Relaxed structures: MgGaSnN3

One point defect at a time was put into MgGaSnN3: N vacancy (next to 2 Ga, 1 Mg and 1 Sn); Ga-on-Mg antisite; Ga-on-Sn antisite. The perfect cell has 36 atoms. Its lattice was held, and the atoms relaxed.

A neutral N vacancy (next to 2 Ga, 1 Mg and 1 Sn) in MgGaSnN3 (Cc), 36-atom cell, relaxed in r2SCAN:
35
Lattice="-0.003 5.7983 -5.362 5.0237 -2.8992 -5.3592 -5.0297 -2.8992 -5.3648" pbc="T T T"
Ga 0.025 -1.951 -13.356
Mg 1.63 0.96 -13.375
Sn -1.683 1.008 -13.346
Ga 0.077 -3.833 -10.683
Mg 1.629 -0.98 -10.67
Ga 0.016 1.893 -10.71
Mg -3.4 1.965 -10.653
Sn -1.686 -1.018 -10.649
Sn 3.33 1.891 -10.636
N -1.6 1 -10.066
N -0.031 -2.027 -9.958
N 1.578 1.032 -10.042
Mg -3.397 -1.918 -7.958
Ga 0.021 -1.946 -8.006
Sn 3.342 -1.875 -7.988
Sn -1.699 0.999 -7.955
Mg 1.612 0.956 -7.962
Ga 0.013 3.846 -7.87
N -1.587 -0.994 -7.388
N 1.589 -1.035 -7.361
N -3.438 1.887 -7.389
N 3.425 1.909 -7.383
N -0.029 -3.769 -7.284
N 4.988 -0.863 -7.272
N -0.045 2.027 -7.266
Mg 1.69 -0.911 -5.314
Ga 0.013 1.956 -5.284
Sn -1.503 -1.113 -5.236
N -3.376 -1.855 -4.726
N 3.445 -1.9 -4.706
N -1.599 0.984 -4.713
N 1.589 1.031 -4.688
N -0.032 3.783 -4.596
N -1.599 -0.984 -2.013
N 1.593 -1.021 -2.049

A neutral N vacancy (next to 2 Ga, 1 Mg and 1 Sn) in MgGaSnN3 (Cc), 36-atom cell, relaxed in PBEsol:
35
Lattice="-0.0027 5.7995 -5.3614 5.0263 -2.8997 -5.3589 -5.0317 -2.8997 -5.364" pbc="T T T"
Ga 0.024 -1.952 -13.354
Mg 1.629 0.96 -13.374
Sn -1.683 1.007 -13.343
Ga 0.078 -3.832 -10.682
Mg 1.632 -0.979 -10.667
Ga 0.013 1.893 -10.709
Mg -3.404 1.963 -10.655
Sn -1.684 -1.017 -10.647
Sn 3.333 1.893 -10.636
N -1.602 1.005 -10.065
N -0.029 -2.028 -9.956
N 1.577 1.039 -10.039
Mg -3.396 -1.916 -7.956
Ga 0.021 -1.946 -8.005
Sn 3.346 -1.876 -7.987
Sn -1.7 0.997 -7.952
Mg 1.614 0.957 -7.957
Ga 0.01 3.846 -7.876
N -1.584 -0.997 -7.381
N 1.589 -1.037 -7.359
N -3.442 1.887 -7.387
N 3.428 1.907 -7.383
N -0.03 -3.766 -7.28
N 4.991 -0.861 -7.27
N -0.044 2.029 -7.267
Mg 1.692 -0.914 -5.308
Ga 0.012 1.957 -5.285
Sn -1.5 -1.119 -5.229
N -3.379 -1.857 -4.728
N 3.452 -1.898 -4.707
N -1.596 0.979 -4.716
N 1.588 1.033 -4.688
N -0.033 3.781 -4.596
N 1.591 -1.022 -2.057
N -1.601 -0.986 -2.018

A neutral Ga-on-Mg antisite in MgGaSnN3 (Cc), 36-atom cell, relaxed in r2SCAN:
36
Lattice="-0.003 5.7983 -5.362 5.0237 -2.8992 -5.3592 -5.0297 -2.8992 -5.3648" pbc="T T T"
Ga 0.029 -1.973 -13.36
Mg 1.624 0.957 -13.364
Sn -1.677 1.025 -13.333
Ga 0.034 -3.842 -10.671
Mg -3.397 1.94 -10.663
Ga 0.02 1.961 -10.657
Sn -1.692 -1.028 -10.646
Mg 1.621 -0.964 -10.649
Sn 3.359 1.884 -10.647
N -1.59 0.984 -10.069
N 1.597 1.029 -9.968
N -0.029 -2.03 -9.945
Mg -3.397 -1.943 -7.957
Ga 0.023 -1.94 -7.992
Sn 3.357 -1.882 -7.976
Sn -1.689 1.016 -7.971
Ga 1.63 0.959 -8.006
Ga 0.055 3.845 -7.998
N -1.589 -0.987 -7.381
N 1.599 -0.919 -7.41
N -3.444 1.889 -7.367
N 3.352 1.859 -7.412
N 0 -3.758 -7.25
N 4.998 -0.868 -7.261
N 0.063 1.975 -7.299
Sn -1.678 -1.016 -5.289
Mg 1.631 -0.943 -5.287
Ga 0.058 1.944 -5.298
N -3.426 -1.878 -4.71
N 3.435 -1.909 -4.707
N -1.584 1 -4.718
N 1.603 1.019 -4.666
N -0.017 -2.028 -4.59
N -0.021 3.759 -4.593
N -1.593 -1.01 -2.019
N 1.607 -1.026 -2.01

A neutral Ga-on-Mg antisite in MgGaSnN3 (Cc), 36-atom cell, relaxed in PBEsol:
36
Lattice="-0.0027 5.7995 -5.3614 5.0263 -2.8997 -5.3589 -5.0317 -2.8997 -5.364" pbc="T T T"
Ga 0.028 -1.974 -13.359
Mg 1.625 0.958 -13.364
Sn -1.677 1.025 -13.33
Ga 0.033 -3.842 -10.67
Mg -3.398 1.939 -10.66
Ga 0.02 1.961 -10.655
Sn -1.692 -1.028 -10.644
Mg 1.623 -0.964 -10.648
Sn 3.362 1.886 -10.644
N -1.59 0.986 -10.07
N 1.597 1.03 -9.967
N -0.029 -2.032 -9.943
Mg -3.398 -1.943 -7.954
Ga 0.022 -1.94 -7.991
Sn 3.36 -1.883 -7.975
Sn -1.688 1.015 -7.969
Ga 1.632 0.96 -8.004
Ga 0.054 3.845 -7.997
N -1.588 -0.989 -7.381
N 1.6 -0.919 -7.41
N -3.446 1.888 -7.368
N 3.355 1.857 -7.412
N 5.001 -0.868 -7.26
N 0.064 1.976 -7.297
N 0.001 -3.758 -7.248
Sn -1.678 -1.015 -5.288
Mg 1.633 -0.943 -5.286
Ga 0.058 1.944 -5.299
N -3.429 -1.877 -4.711
N 3.437 -1.907 -4.707
N -1.584 1.002 -4.718
N 1.603 1.021 -4.665
N -0.017 -2.029 -4.588
N -0.021 3.758 -4.592
N -1.594 -1.012 -2.019
N 1.606 -1.027 -2.01

A neutral Ga-on-Sn antisite in MgGaSnN3 (Cc), 36-atom cell, relaxed in r2SCAN:
36
Lattice="-0.003 5.7983 -5.362 5.0237 -2.8992 -5.3592 -5.0297 -2.8992 -5.3648" pbc="T T T"
Ga 0.073 -1.957 -13.345
Mg 1.653 0.931 -13.332
Sn -1.682 1.015 -13.317
Ga 0.033 -3.838 -10.663
Mg 1.65 -0.971 -10.705
Sn -1.677 -0.982 -10.618
Mg -3.374 1.928 -10.607
Ga 0.007 1.949 -10.638
Sn 3.348 1.882 -10.642
N 1.598 1.018 -10.068
N -0.023 -2.025 -9.952
N -1.58 0.992 -9.988
Mg -3.384 -1.916 -7.975
Ga 0.019 -1.929 -7.984
Sn 3.35 -1.881 -7.97
Ga -1.672 1.013 -7.988
Mg 1.587 0.956 -7.964
Ga 0.01 3.806 -7.984
N 1.605 -1.031 -7.368
N -1.58 -0.913 -7.426
N -3.344 1.82 -7.438
N 3.448 1.907 -7.367
N -0.027 -3.763 -7.259
N 4.995 -0.871 -7.257
N -0.115 1.993 -7.302
Ga 0.015 1.947 -5.355
Sn -1.671 -0.993 -5.346
Mg 1.632 -0.958 -5.283
N -3.412 -1.86 -4.711
N 3.445 -1.912 -4.686
N -1.586 0.987 -4.692
N 1.594 1.034 -4.712
N -0.036 -2.019 -4.592
N -0.033 3.756 -4.59
N -1.584 -0.98 -2.01
N 1.591 -1.034 -2.006

A neutral Ga-on-Sn antisite in MgGaSnN3 (Cc), 36-atom cell, relaxed in PBEsol:
36
Lattice="-0.0027 5.7995 -5.3614 5.0263 -2.8997 -5.3589 -5.0317 -2.8997 -5.364" pbc="T T T"
Ga 0.072 -1.957 -13.343
Mg 1.654 0.931 -13.33
Sn -1.681 1.014 -13.314
Ga 0.033 -3.838 -10.662
Mg 1.651 -0.972 -10.705
Sn -1.677 -0.981 -10.617
Mg -3.374 1.927 -10.605
Ga 0.006 1.95 -10.638
Sn 3.351 1.883 -10.64
N 1.598 1.018 -10.068
N -0.022 -2.027 -9.95
N -1.579 0.993 -9.985
Mg -3.384 -1.916 -7.973
Ga 0.019 -1.93 -7.983
Sn 3.352 -1.882 -7.969
Ga -1.672 1.012 -7.987
Mg 1.587 0.958 -7.962
Ga 0.009 3.806 -7.983
N 1.605 -1.032 -7.368
N -1.579 -0.912 -7.427
N -3.345 1.818 -7.439
N 3.451 1.904 -7.369
N -0.026 -3.763 -7.257
N 4.998 -0.87 -7.255
N -0.117 1.993 -7.301
Ga 0.014 1.949 -5.355
Sn -1.671 -0.993 -5.345
Mg 1.633 -0.959 -5.281
N -3.414 -1.86 -4.711
N 3.447 -1.91 -4.687
N -1.585 0.99 -4.692
N 1.593 1.035 -4.712
N -0.036 -2.02 -4.59
N -0.032 3.756 -4.589
N -1.584 -0.982 -2.011
N 1.59 -1.035 -2.006
